Relaxed structures: Mn2NiO3

One point defect at a time was put into Mn2NiO3: Mn vacancy; Mn-on-Ni antisite; O interstitial. The perfect cell has 48 atoms. Its lattice was held, and the atoms relaxed.

A neutral Mn vacancy in Mn2NiO3 (P-3m1), 48-atom cell, spin-polarized, relaxed in PBE:
47
Lattice="6.2418 0 0 -3.1209 5.4056 0 0 0 14.58" pbc="T T T"
Mn 1.564 0.975 1.261
Mn 4.681 0.975 1.261
Mn 0.002 3.667 1.307
Mn 3.123 3.66 1.273
O 3.123 1.902 2.43
O -1.545 4.588 2.442
O 1.548 4.588 2.442
O 0.002 1.867 2.519
Ni 0.002 0.102 3.583
Ni 3.123 0.166 3.646
Ni -1.514 2.823 3.751
Ni 1.518 2.823 3.751
O 0.002 3.878 4.779
O 3.123 3.872 4.781
O 1.787 1.159 4.907
O 4.459 1.159 4.907
Mn -1.564 4.72 5.945
Mn 1.567 4.72 5.945
Mn 3.123 1.935 6.053
O 0.002 5.176 7.327
O 3.123 5.277 7.323
O 1.822 2.615 7.398
O 4.423 2.615 7.398
Mn 0.002 3.408 8.364
Mn 1.554 0.778 8.483
Mn 4.691 0.778 8.483
Mn 3.123 3.513 8.538
O 0.002 1.709 9.683
O -1.683 4.278 9.657
O 1.687 4.278 9.657
O 3.123 1.533 9.785
Ni 1.566 2.585 10.888
Ni 4.679 2.585 10.888
Ni 3.123 5.298 10.899
Ni 0.002 5.313 10.975
O 1.533 0.829 12.095
O 4.712 0.829 12.095
O 3.123 3.509 12.11
O 0.002 3.551 12.066
Mn 0.002 1.757 13.281
Mn 3.123 1.757 13.31
Mn -1.561 4.452 13.309
Mn 1.565 4.452 13.309
O 0.002 0.001 14.566
O -1.522 2.699 14.563
O 1.525 2.699 14.563
O 0.002 5.396 14.553

A neutral Mn-on-Ni antisite in Mn2NiO3 (P-3m1), 48-atom cell, spin-polarized, relaxed in PBE:
{"group": "P-3m1", "cell": {"a": 6.242, "c": 14.58}, "sites": [["Mn", "1a", 0, 0, 0], ["Mn", "2d", "1/3", "2/3", 0.3389], ["Mn", "2d", "1/3", "2/3", 0.8326], ["Mn", "6i", 0.1666, 0.3332, 0.6625], ["Mn", "6i", 0.1672, 0.3344, 0.1648], ["Ni", "1b", 0, 0, 0.5], ["Ni", "3e", 0, 0.5, 0], ["Ni", "3f", 0, 0.5, 0.5], ["O", "2c", 0, 0, 0.2505], ["O", "2d", "1/3", "2/3", 0.0807], ["O", "2d", "1/3", "2/3", 0.5807], ["O", "6i", 0.0043, 0.5022, 0.252], ["O", "6i", 0.1663, 0.3326, 0.4197], ["O", "6i", 0.1678, 0.3356, 0.9167]]}

A neutral O interstitial in Mn2NiO3 (P-3m1), 48-atom cell, spin-polarized, relaxed in PBE:
49
Lattice="6.2418 0 0 -3.1209 5.4056 0 0 0 14.58" pbc="T T T"
O 0.011 0.036 0.078
O 3.14 0.048 0.07
O -1.555 2.749 0.078
O 1.586 2.754 0.117
Mn 1.525 0.917 1.302
Mn 4.646 0.918 1.335
Mn -0.035 3.62 1.302
Mn 3.101 3.629 1.315
O -0.082 1.791 2.475
O 3.044 1.826 2.471
O -1.617 4.509 2.5
O 1.511 4.481 2.471
Ni 1.491 2.699 3.599
Ni -0.112 5.378 3.596
Ni 4.581 2.688 3.664
Ni 3.026 5.381 3.664
O 4.455 0.807 4.656
O 1.419 1.007 4.786
O -0.011 3.483 4.786
O 3.118 3.639 4.826
Mn -0.088 1.788 5.785
Mn 2.924 1.617 6.041
Mn 1.27 4.482 6.041
Mn -2.147 4.203 6.411
O 5.99 0.222 6.793
O 4.716 2.429 6.793
O 1.402 2.648 7.356
O 3.302 0.141 7.473
O -1.892 4.35 8.165
Mn 2.746 3.424 8.546
Mn 4.753 0.979 8.567
Mn 1.595 0.819 8.796
Mn -0.086 3.729 8.796
O -0.009 1.833 9.777
O 3.204 1.929 9.858
O 1.68 4.568 9.858
O -1.285 4.7 10.343
Ni 0.125 0.085 11.088
Ni -1.456 2.824 11.088
Ni 1.659 2.796 11.061
Ni 3.304 0.142 11.199
O 4.792 1.001 12.198
O 1.604 1.073 12.31
O 0.139 3.61 12.31
O 3.192 3.682 12.264
Mn 3.175 1.88 13.43
Mn -1.488 4.583 13.364
Mn 1.623 4.567 13.43
Mn 0.04 1.862 13.465
